Monoclinic BaLaFeBiO6 from first principles

The starting structure is a calculated one from the Alexandria database (agm002174705).

How was it computed?
We optimised the atoms and lattice with plane-wave r2SCAN in VASP, keeping the symmetry. For comparison we relaxed it with PBEsol (VASP) and the machine-learned potential SevenNet-0.

Computing times, on virtual CPUs of a shared Intel Xeon server
Method | k-points | One run
r2SCAN (VASP) | 7×7×6 | not given
r2SCAN (GPAW) | 7×7×6 | 12 min on 8 CPUs
PBEsol (VASP) | 7×7×6 | not given
HSE12s (VASP) | 4×4×4 | not given
HSE06 (VASP) | 4×4×4 | not given
SevenNet-0 | n/a | under 1 s on 1 CPU
PBEsol+DMFT (w2dynamics) | 8×8×8 | not given
One run is the wall time to compute the 10-atom cell from scratch, at fixed geometry with those k-points, plus any analysis of its bands, orbitals and charges, which differs between methods. DMFT's k-points and times are for primitive cells, which can have fewer atoms, and one run covers its bands and all the iterations of its loop.

r2SCAN tends to overstate a metal's moments. The density of states is a broadened average over interpolated bands, and can be 20% or more from the value at the Fermi level itself. The spins were started parallel, and another order may lie lower.

Where are the atoms?
data_BaLaFeBiO6
_symmetry_space_group_name_H-M 'Cm'
_symmetry_Int_Tables_number 8
_cell_length_a 10.065
_cell_length_b 5.871
_cell_length_c 5.891
_cell_angle_alpha 90
_cell_angle_beta 124.99
_cell_angle_gamma 90
loop_
_atom_site_label
_atom_site_fract_x
_atom_site_fract_y
_atom_site_fract_z
O1 0.5144 0 0.9017
O2 0.9857 0 0.5421
O3 0.2003 0.278 0.4506
O4 0.2961 0.244 0.076
Fe1 0.7507 0 0.2453
Ba1 0 0 0.9986
La1 0.497 0 0.4723
Bi1 0.249 0 0.7432

What does the calculation predict?
Method | Formation energy (eV/atom) | Spin moment per atom (μB) | Volume per atom (Å³) | Density of states at E_F (states/eV per atom)
r2SCAN | −2.342 | 0.41 | 14.26 | 0.08
PBEsol | −2.154 | 0.40 | 14.03 | 0.20
SevenNet-0 | n/a | n/a | 14.82 | n/a

It has no band gap in r2SCAN. VdW-DF2 in the program VASP has no result, as its relaxation didn't settle in 14 steps. Dynamical mean-field theory (PBEsol+DMFT in w2dynamics; U = 7.2 eV and J = 0.82 eV on Fe d; a static U of 8 eV on O p; no 4f states) describes the paramagnet at 600 K. Such results depend on U and J, and some true Mott insulators stay metals. The paramagnet is a bad metal, in which d electrons of Fe scatter too strongly to form quasiparticles, so it has no mass enhancement. It has unscreened d moments of up to 4.4 μB.

What is known of its stability?
At 0 K, SevenNet-0 finds it unstable, with imaginary vibration at the zone centre (down to 72i cm⁻¹).